CaAg4Cd2Sn (R-3m)

This crystal was built from MgAg4Cd2Sn (R-3m; itself made from MgAg2Cd by substitution) by replacing Mg by Ca.

How was it computed?
VASP relaxed the cell in PBE, with PBE PAW potentials (Ca_sv, Ag, Cd, Sn_d), a 450 eV cutoff, Gaussian smearing of 0.1 eV. A copy was also relaxed with the machine-learned potential PET-OMAD-S.

Computing times, on virtual CPUs of a shared server
Method | k-points | One run
PBE (VASP) | 8×8×8 | 2.9 min on 2 CPUs
r2SCAN+rVV10 (VASP) | 8×8×8 | 5.4 min on 6 CPUs
PET-OMAD-S | n/a | under 1 s on 1 CPU
One run is the wall time to compute the 8-atom cell from scratch, at fixed geometry with those k-points, plus any analysis of its bands, orbitals and charges, which differs between methods.

A machine-learned potential finds that this structure, once disturbed, distorts and gains at least 26 meV per atom. The density of states is a broadened average over interpolated bands, and can be 20% or more from the value at the Fermi level itself.

Where are the atoms?
data_CaAg4Cd2Sn
_symmetry_space_group_name_H-M 'R-3m'
_symmetry_Int_Tables_number 166
_cell_length_a 4.881
_cell_length_b 4.881
_cell_length_c 25.318
_cell_angle_alpha 90
_cell_angle_beta 90
_cell_angle_gamma 120
loop_
_atom_site_label
_atom_site_fract_x
_atom_site_fract_y
_atom_site_fract_z
Ca1 0 0 0
Ag1 0 0 0.3846
Ag2 0 0 0.1258
Cd1 0 0 0.2575
Sn1 0 0 0.5

What does the calculation predict?
Formation energy (eV/atom): PBE gives −0.116, PET-OMAD-S gives −0.123
Volume per atom (Å³): PBE gives 21.76, PET-OMAD-S gives 20.09
Density of states at E_F (states/eV per atom): PBE gives 0.37

It has no band gap in PBE.

What is known of its stability?
At 0 K, PET-OMAD-S finds almost no stiffness against one strain.